Zn4S2TeSe (P2221)

This crystal was modelled from Mg2SSe (I-42d) by replacing Mg by Zn, then making a 2 + 2 superlattice of Se and Te (001) planes.

Method
HSE06: hybrid DFT (VASP), gave the structure
r2SCAN: meta-GGA DFT (VASP), relaxed for itself
PET-OMat-S: machine-learned potential, relaxed for itself

Computing times, on virtual CPUs of a shared AMD EPYC server
Method | k-points | One run
HSE06 (VASP) | 3×3×2 | not given
r2SCAN (VASP) | 4×4×2 | not given
GLLB-SC (GPAW) | 4×4×2 | 2.4 min on 4 CPUs
SCAN+rVV10 (VASP) | 4×4×2 | not given
RS-DDH (VASP) | 2×2×1 | not given
PET-OMat-S | n/a | under 1 s on 1 CPU
One run is the wall time to compute the 16-atom cell from scratch, at fixed geometry with those k-points, plus any analysis of its bands, orbitals and charges, which differs between methods. One run of RS-DDH (VASP) leaves out the run for its permittivity. Semilocal runs correct the energies, forces and stresses of HSE06 (VASP) for a coarse k-mesh, and a single run's time leaves them out.

Spin-orbit coupling is left out of the properties listed below, though the crystal holds Te. The formation energy's elemental references include the S8 molecule. The HSE06 k-mesh is coarse, which can put its gap about 0.05 eV off.

Structure
{"space_group": "P2221 (No. 17)", "abc_angstrom": [5.675, 11.307, 5.68], "angles": [90, 90, 90], "sites": [["Zn", "2b", 0.7888, 0.5, 0], ["Zn", "2a", 0.7324, 0, 0], ["Zn", "4e", 0.2426, 0.7596, 0.0273], ["S", "2c", 0, 0.6306, 0.25], ["S", "2d", 0.5, 0.1196, 0.75], ["Te", "2d", 0.5, 0.3708, 0.25], ["Se", "2c", 0, 0.1204, 0.25]]}

Stability
At 0 K, PET-OMat-S finds no imaginary vibration in a supercell of 64 atoms.

Properties
Band gap (eV): HSE06 gives 2.46, r2SCAN gives 1.99
Formation energy (eV/atom): HSE06 gives −0.810, r2SCAN gives −0.813, PET-OMat-S gives −0.677
Volume per atom (Å³): HSE06 gives 22.78, r2SCAN gives 22.36, PET-OMat-S gives 23.17
Bulk modulus (GPa): PET-OMat-S gives 57

In HSE06 the gap is direct in this ordered cell; the valence edge is mainly Te p, S p and Se p; the conduction edge is mainly Zn s and S s. The force field Stillinger-Weber disagrees on the bulk modulus, giving 84 GPa.